Relaxed structures: Pb3S2Se

Films of Pb3S2Se with (110) faces were cut to different thicknesses. Each has the bulk's composition, and bare surfaces. Indices refer to the conventional cell of the ordered crystal (I4/mmm). On the cubic axes of the simpler crystal in which S and Se aren't told apart, (110) is of the type {100}. The in-plane lattice was held at the bulk's, and all atoms relaxed.

The (110) surface of Pb3S2Se (I4/mmm), 6.1 Å film, relaxed in PBE (VASP):
12
Lattice="9.6089 0 0 -1.926 5.7709 0 0 0 16.0419" pbc="T T F"
Se -0.963 2.885 6.526
Pb 5.71 1.905 6.634
Pb 1.973 3.865 6.634
Pb 0 0 6.653
S 2.872 0.958 6.703
S 4.811 4.812 6.703
S 5.774 1.927 9.339
S 1.909 3.844 9.339
Pb 2.936 0.98 9.408
Pb -0.963 2.885 9.389
Pb 4.747 4.791 9.408
Se 0 0 9.516

The (110) surface of Pb3S2Se (I4/mmm), 9.1 Å film, relaxed in PBE (VASP):
18
Lattice="9.6089 0 0 -1.926 5.7709 0 0 0 19.0838" pbc="T T F"
Pb 0 0 6.546
Se -0.963 2.885 6.473
S 2.887 0.963 6.611
S 4.796 4.807 6.611
Pb 5.693 1.9 6.662
Pb 1.99 3.871 6.662
Se 0 0 9.542
Pb 2.911 0.972 9.542
S 5.771 1.926 9.542
Pb -0.963 2.885 9.542
S 1.912 3.845 9.542
Pb 4.771 4.799 9.542
Pb 5.693 1.9 12.422
Pb 1.99 3.871 12.422
Pb 0 0 12.537
S 2.887 0.963 12.473
S 4.796 4.807 12.473
Se -0.963 2.885 12.611

The (110) surface of Pb3S2Se (I4/mmm), 12.2 Å film, relaxed in PBE (VASP):
24
Lattice="9.6089 0 0 -1.926 5.7709 0 0 0 22.1257" pbc="T T F"
Se -0.963 2.885 6.408
Pb 0 0 6.538
S 2.873 0.959 6.627
Pb 5.713 1.907 6.601
Pb 1.97 3.864 6.601
S 4.81 4.812 6.627
Se 0 0 9.449
Pb 2.931 0.978 9.394
S 5.775 1.927 9.358
Pb -0.963 2.885 9.359
S 1.908 3.843 9.358
Pb 4.752 4.793 9.394
Pb 5.715 1.907 12.732
Se -0.963 2.885 12.677
Pb 1.968 3.864 12.732
Pb 0 0 12.767
S 2.871 0.958 12.768
S 4.812 4.813 12.768
Pb 2.933 0.979 15.524
S 5.773 1.927 15.499
S 1.91 3.844 15.499
Pb 4.75 4.792 15.524
Pb -0.963 2.885 15.587
Se 0 0 15.718
